Relaxed structures: Sr3Nb2TiO9

In Sr3Nb2TiO9, every Ti atom was replaced by Zr, Sn or Hf. Each began in the structure of Sr3Nb2TiO9, and the atoms and the lattice relaxed within its symmetry.

Sr3Nb2ZrO9 (P-3m1), unstable to distortion according to a learned potential, relaxed in PBEsol (VASP):
{"group": "P-3m1", "cell": {"a": 5.739, "c": 7.014}, "sites": [["Nb", "2d", "1/3", "2/3", 0.1614], ["O", "3e", 0, 0.5, 0], ["O", "6i", 0.1695, 0.3389, 0.3282], ["Sr", "1a", 0, 0, 0], ["Sr", "2d", "1/3", "2/3", 0.6651], ["Zr", "1b", 0, 0, 0.5]]}
